Computed properties of HfTaS3Se (Cm)

This crystal was modelled from HfZrS3Se (Cm; itself made from HfS2 by substitution) by replacing Zr by Ta.

VASP relaxed the cell in r2SCAN+D3(BJ), with PBE PAW potentials (S, Se, Hf_pv, Ta_pv), a 450 eV cutoff, Gaussian smearing of 0.1 eV. That geometry also served for the hybrid HSE06+D3(BJ) (VASP) and HLE17 (VASP). A copy was also relaxed with rev-vdW-DF2 (VASP).

Computing times, on virtual CPUs of a shared Intel Xeon server
Method | k-points | One run
r2SCAN+D3(BJ) (VASP) | 11×7×11 | not given
r2SCAN+D3(BJ) (GPAW) | 11×7×11 | 17 min on 8 CPUs
rev-vdW-DF2 (VASP) | 11×7×11 | not given
HLE17 (VASP) | 11×7×11 | not given
HSE06+D3(BJ) (VASP) | 10×6×10 | not given
One run is the wall time to compute the 6-atom cell from scratch, at fixed geometry with those k-points, plus any analysis of its bands, orbitals and charges, which differs between methods. HSE06+D3(BJ) (VASP) takes its exact exchange from every second k-point along each axis.

The formation energy's elemental references include the S8 molecule. HSE06+D3(BJ) tends to make a metal's bands too wide and its moments too large, so a GGA is often nearer to measurement. HLE17 is the meta-GGA TPSS with its exchange raised by a quarter and its correlation halved, for band gaps. The density of states is a broadened average over interpolated bands, and can be 20% or more from the value at the Fermi level itself.

Method | Formation energy (eV/atom) | Volume per atom (Å³) | Density of states at E_F (states/eV per atom)
r2SCAN+D3(BJ) | −1.446 | 21.38 | 0.34
HSE06+D3(BJ) | n/a | n/a | 0.25
rev-vdW-DF2 | −1.326 | 21.12 | 0.35
HLE17 | n/a | n/a | 0.41

It has no band gap in r2SCAN+D3(BJ). It has none in HSE06+D3(BJ) either.

data_HfTaS3Se
_symmetry_space_group_name_H-M 'Cm'
_symmetry_Int_Tables_number 8
_cell_length_a 13.42
_cell_length_b 3.501
_cell_length_c 6.099
_cell_angle_alpha 90
_cell_angle_beta 116.42
_cell_angle_gamma 90
loop_
_atom_site_label
_atom_site_fract_x
_atom_site_fract_y
_atom_site_fract_z
S1 0.6231 0 0.2816
S2 0.3801 0 0.7205
S3 0.1258 0 0.7974
Se1 0.8654 0 0.1941
Ta1 0.0019 0 0.9996
Hf1 0.5038 0 0.5067